Crystal record: ScVMo2 (P2/m)

The starting structure is that of TiMo (Cmmm), with Ti replaced by equal parts of Sc and V in one ordered arrangement.

How was it computed?
PBEsol: plane-wave DFT, gave the structure
PET-MAD-S 1.6: machine-learned potential, relaxed for itself
r2SCAN: meta-GGA DFT, relaxed for itself

Computing times, on virtual CPUs of a shared Intel Xeon (Granite Rapids) server
Method | k-points | One run
PBEsol | 13×8×7 | 2 min on 1 CPU
r2SCAN | 13×8×7 | 2 min on 1 CPU
PET-MAD-S 1.6 | n/a | under 1 s on 1 CPU
One run is the wall time to compute the 4-atom cell from scratch, at fixed geometry with those k-points, plus any analysis of its bands, orbitals and charges, which differs between methods.

The density of states is a broadened average over interpolated bands, and can be 20% or more from the value at the Fermi level itself. The Fermi velocity is from interpolated bands, which at times puts it 10 to 20% too low.

What does the calculation predict?
Property | PBEsol | PET-MAD-S 1.6 | r2SCAN
Formation energy (eV/atom) | 0.125 | 0.100 | n/a
Volume per atom (Å³) | 15.66 | 16.18 | 16.09
Bulk modulus (GPa) | 174 | 163 | n/a
Density of states at E_F (states/eV per atom) | 1.00 | n/a | 0.92
Shear modulus (GPa) | 52 | 62 | n/a
Debye temperature from elasticity (K) | 349 | 381 | n/a
Highest phonon at Γ (cm⁻¹) | 298 | 306 | 297
Mean Fermi velocity (10⁵ m/s) | 3.8 | n/a | 4.0

It has no band gap in PBEsol, and the states at the Fermi level are mainly Mo d and V d.

What is known of its stability?
At 0 K, PBEsol finds no imaginary vibration at the zone centre. In PBEsol it is unstable against its elements.

Where are the atoms?
{"space_group": "P2/m (No. 10)", "abc_angstrom": [2.765, 4.286, 5.345], "angles": [90, 98.52, 90], "sites": [["Sc", "1f", 0, 0.5, 0.5], ["V", "1e", 0.5, 0.5, 0], ["Mo", "2m", 0.2663, 0, 0.2383]]}